Tetragonal LuRuIn5 from first principles

LuRuIn5 was derived from LaRuIn5 (P4/mmm) by replacing La by Lu.

How was it computed?
The geometry is from r2SCAN (our DFT code, 500 eV cutoff) under symmetry constraints. Values from the hybrid HSE06 (our DFT code) and PBEsol (our DFT code) follow a separate relaxation.

Computing times, on virtual CPUs of a shared AMD EPYC server
Method | k-points | One run
r2SCAN (our DFT code) | 9×9×5 | 46 s on 1 CPU
PBEsol (our DFT code) | 9×9×5 | 30 s on 1 CPU
MS1 (VASP) | 9×9×5 | not given
SCAN (VASP) | 9×9×5 | not given
HSE06 (our DFT code) | 7×7×4 | 50 s on 4 CPUs
HISS+SOC (our DFT code) | 7×7×4 | 2.2 min on 16 CPUs
PBEsol+DMFT (w2dynamics) | 8×8×6 | not given
One run is the wall time to compute the 7-atom cell from scratch, at fixed geometry with those k-points, plus any analysis of its bands, orbitals and charges, which differs between methods. DMFT's k-points and times are for primitive cells, which can have fewer atoms, and one run covers its bands and all the iterations of its loop.

The resistivity is only the part that phonons cause in a perfect, ordered crystal, by the Boltzmann equation with harmonic phonons and no thermal expansion. In tests, half of 74 compounds measured 1.1 to 2 times r2SCAN's value, or 1.2 to 2.1 times PBEsol's, in part from their defects. A quarter measured more, carbides often several times as much, and a few about a third less than was computed. The mean over directions is the inverse of the mean conductivity, and is near a polycrystal's value. HSE06 tends to make a metal's bands too wide and its moments too large, so a GGA is often nearer to measurement.

Where are the atoms?
{"space_group": "P4/mmm (No. 123)", "abc_angstrom": [4.592, 4.592, 7.427], "angles": [90, 90, 90], "sites": [["Ru", "1b", 0, 0, 0.5], ["In", "1c", 0.5, 0.5, 0], ["In", "4i", 0, 0.5, 0.3004], ["Lu", "1a", 0, 0, 0]]}

What does the calculation predict?
Method | Formation energy (eV/atom) | Volume per atom (Å³) | Resistivity from phonons at 300 K (mean over directions), in μΩ cm | Bulk modulus (GPa)
r2SCAN | −0.334 | 22.38 | 21.1 | n/a
HSE06 | −0.335 | 22.47 | n/a | 81
PBEsol | −0.260 | 21.88 | 19.3 | 83

It has no band gap in r2SCAN, and the states at the Fermi level are mainly In p and Ru d. It has none in HSE06 or HISS+SOC either. Dynamical mean-field theory (PBEsol+DMFT in w2dynamics; U = 4.7 eV and J = 0.62 eV on Ru d; no 4f states) describes the paramagnet at 600 K. Such results depend on U and J. The paramagnet is a Fermi liquid. It has a mass enhancement of 1.1 and no large unscreened d moment.

What is known of its stability?
At 0 K, r2SCAN finds no imaginary vibration in a supercell of 126 atoms, though the machine-learned potential PET-MAD-S 1.6 finds a vibration that is very soft or unstable.